Relaxed structures: Li2O

In Li2O, one Li atom in 32 was replaced by Mo, Ru or Bi. All runs used one cell of 48 atoms, in which the atoms and the lattice relaxed.

Li2O (Fm-3m), relaxed in vdW-DF3-opt2 (Quantum ESPRESSO):
{"group": "Fm-3m", "cell": {"a": 4.601}, "sites": [["Li", "8c", 0.25, 0.25, 0.25], ["O", "4a", 0, 0, 0]]}

Mo substituting for Li in Li2O (Fm-3m), 1 in 32, spin-polarized, relaxed in HSE06 (VASP):
{"group": "I-43m", "cell": {"a": 9.29}, "sites": [["Li", "6b", 0, 0, 0.5], ["Li", "8c", 0.2431, 0.2431, 0.7569], ["Li", "12d", 0, 0.25, 0.5], ["Li", "12e", 0, 0, 0.2667], ["Li", "24g", 0.004, 0.2513, 0.2513], ["Mo", "2a", 0, 0, 0], ["O", "8c", 0.1384, 0.1384, 0.1384], ["O", "24g", 0.123, 0.3767, 0.3767]]}

Mo substituting for Li in Li2O (Fm-3m), 1 in 32, spin-polarized, relaxed in PBEsol (Quantum ESPRESSO):
{"group": "I-43m", "cell": {"a": 9.288}, "sites": [["Li", "6b", 0, 0, 0.5], ["Li", "8c", 0.2439, 0.2439, 0.7561], ["Li", "12d", 0, 0.25, 0.5], ["Li", "12e", 0, 0, 0.2665], ["Li", "24g", 0.0026, 0.2508, 0.2508], ["Mo", "2a", 0, 0, 0], ["O", "8c", 0.1369, 0.1369, 0.1369], ["O", "24g", 0.1225, 0.3764, 0.3764]]}

Mo substituting for Li in Li2O (Fm-3m), 1 in 32, spin-polarized, relaxed in r2SCAN (VASP):
{"group": "I-43m", "cell": {"a": 9.283}, "sites": [["Li", "6b", 0, 0, 0.5], ["Li", "8c", 0.2436, 0.2436, 0.7564], ["Li", "12d", 0, 0.25, 0.5], ["Li", "12e", 0, 0, 0.2659], ["Li", "24g", 0.0028, 0.2515, 0.2515], ["Mo", "2a", 0, 0, 0], ["O", "8c", 0.1383, 0.1383, 0.1383], ["O", "24g", 0.1228, 0.3765, 0.3765]]}

Ru substituting for Li in Li2O (Fm-3m), 1 in 32, spin-polarized, relaxed in HSE06 (VASP):
{"group": "I-43m", "cell": {"a": 9.257}, "sites": [["Li", "6b", 0, 0, 0.5], ["Li", "8c", 0.2436, 0.2436, 0.7564], ["Li", "12d", 0, 0.25, 0.5], ["Li", "12e", 0, 0, 0.2611], ["Li", "24g", 0.0046, 0.2517, 0.2517], ["O", "8c", 0.1379, 0.1379, 0.1379], ["O", "24g", 0.1232, 0.1232, 0.6245], ["Ru", "2a", 0, 0, 0]]}

Ru substituting for Li in Li2O (Fm-3m), 1 in 32, spin-polarized, relaxed in PBEsol (Quantum ESPRESSO):
{"group": "I-43m", "cell": {"a": 9.252}, "sites": [["Li", "6b", 0, 0, 0.5], ["Li", "8c", 0.2442, 0.2442, 0.7558], ["Li", "12d", 0, 0.25, 0.5], ["Li", "12e", 0, 0, 0.2603], ["Li", "24g", 0.0034, 0.2513, 0.2513], ["O", "8c", 0.1369, 0.1369, 0.1369], ["O", "24g", 0.1236, 0.1236, 0.6242], ["Ru", "2a", 0, 0, 0]]}

Ru substituting for Li in Li2O (Fm-3m), 1 in 32, spin-polarized, relaxed in r2SCAN (VASP):
{"group": "I-43m", "cell": {"a": 9.253}, "sites": [["Li", "6b", 0, 0, 0.5], ["Li", "8c", 0.2441, 0.2441, 0.7559], ["Li", "12d", 0, 0.25, 0.5], ["Li", "12e", 0, 0, 0.2605], ["Li", "24g", 0.0033, 0.2517, 0.2517], ["O", "8c", 0.1379, 0.1379, 0.1379], ["O", "24g", 0.1235, 0.1235, 0.6243], ["Ru", "2a", 0, 0, 0]]}

Bi substituting for Li in Li2O (Fm-3m), 1 in 32, relaxed in HSE06 (VASP):
{"group": "R3", "cell": {"a": 13.334, "c": 8.224}, "sites": [["Bi", "3a", 0, 0, 0.0853], ["Li", "3a", 0, 0, 0.4598], ["Li", "9b", 0.0035, 0.7441, 0.5096], ["Li", "9b", 0.0208, 0.5082, 0.5088], ["Li", "9b", 0.0617, 0.2088, 0.2008], ["Li", "9b", 0.0819, 0.1638, 0.6436], ["Li", "9b", 0.0851, 0.3949, 0.6447], ["Li", "9b", 0.0901, 0.6725, 0.6797], ["Li", "9b", 0.096, 0.4211, 0.1542], ["Li", "9b", 0.1476, 0.0742, 0.8166], ["Li", "9b", 0.1687, 0.8202, 0.3531], ["Li", "9b", 0.1804, 0.1181, 0.32], ["O", "3a", 0, 0, 0.6876], ["O", "9b", 0.0027, 0.7568, 0.7577], ["O", "9b", 0.0903, 0.4197, 0.4098], ["O", "9b", 0.0907, 0.9044, 0.4144], ["O", "9b", 0.1633, 0.8272, 0.0875], ["O", "9b", 0.1985, 0.0888, 0.0932]]}

Bi substituting for Li in Li2O (Fm-3m), 1 in 32, relaxed in PBEsol (Quantum ESPRESSO):
{"group": "R3", "cell": {"a": 13.351, "c": 8.219}, "sites": [["Bi", "3a", 0, 0, 0.086], ["Li", "3a", 0, 0, 0.4597], ["Li", "9b", 0.0036, 0.7439, 0.5104], ["Li", "9b", 0.0216, 0.5085, 0.5091], ["Li", "9b", 0.0613, 0.2089, 0.2], ["Li", "9b", 0.0815, 0.9182, 0.6438], ["Li", "9b", 0.0848, 0.3939, 0.6435], ["Li", "9b", 0.0902, 0.6722, 0.6801], ["Li", "9b", 0.0974, 0.4216, 0.1537], ["Li", "9b", 0.1476, 0.0741, 0.8188], ["Li", "9b", 0.1687, 0.8202, 0.3535], ["Li", "9b", 0.1806, 0.1193, 0.3189], ["O", "3a", 0, 0, 0.6887], ["O", "9b", 0.0028, 0.7568, 0.7581], ["O", "9b", 0.0905, 0.4199, 0.4093], ["O", "9b", 0.0908, 0.9044, 0.4142], ["O", "9b", 0.163, 0.8268, 0.0873], ["O", "9b", 0.1995, 0.0892, 0.0925]]}

Bi substituting for Li in Li2O (Fm-3m), 1 in 32, relaxed in r2SCAN (VASP):
{"group": "R3", "cell": {"a": 13.326, "c": 8.214}, "sites": [["Bi", "3a", 0, 0, 0.0841], ["Li", "3a", 0, 0, 0.4614], ["Li", "9b", 0.0039, 0.7445, 0.5081], ["Li", "9b", 0.0207, 0.5083, 0.5089], ["Li", "9b", 0.062, 0.2074, 0.1999], ["Li", "9b", 0.0816, 0.9175, 0.6451], ["Li", "9b", 0.0833, 0.3956, 0.646], ["Li", "9b", 0.0897, 0.6726, 0.6794], ["Li", "9b", 0.0951, 0.4213, 0.1555], ["Li", "9b", 0.1489, 0.0744, 0.8184], ["Li", "9b", 0.1686, 0.8202, 0.3503], ["Li", "9b", 0.179, 0.1158, 0.3201], ["O", "3a", 0, 0, 0.6891], ["O", "9b", 0.0027, 0.7564, 0.7571], ["O", "9b", 0.0901, 0.4195, 0.4101], ["O", "9b", 0.0904, 0.9047, 0.4147], ["O", "9b", 0.1639, 0.8278, 0.0872], ["O", "9b", 0.1996, 0.0896, 0.0922]]}

Bi substituting for Li in Li2O (Fm-3m), 1 in 32, relaxed in vdW-DF3-opt2 (Quantum ESPRESSO):
{"group": "R3", "cell": {"a": 13.426, "c": 8.263}, "sites": [["Bi", "3a", 0, 0, 0.0852], ["Li", "3a", 0, 0, 0.4599], ["Li", "9b", 0.0035, 0.7441, 0.51], ["Li", "9b", 0.0213, 0.5084, 0.5087], ["Li", "9b", 0.0618, 0.2082, 0.1997], ["Li", "9b", 0.0816, 0.9183, 0.6441], ["Li", "9b", 0.0843, 0.3946, 0.6445], ["Li", "9b", 0.09, 0.6722, 0.6798], ["Li", "9b", 0.0965, 0.4213, 0.1541], ["Li", "9b", 0.148, 0.0743, 0.819], ["Li", "9b", 0.1688, 0.8205, 0.3531], ["Li", "9b", 0.1803, 0.1181, 0.3194], ["O", "3a", 0, 0, 0.689], ["O", "9b", 0.0026, 0.7566, 0.7578], ["O", "9b", 0.0904, 0.4198, 0.4097], ["O", "9b", 0.0906, 0.9047, 0.4141], ["O", "9b", 0.1633, 0.8273, 0.0872], ["O", "9b", 0.1995, 0.0893, 0.0924]]}
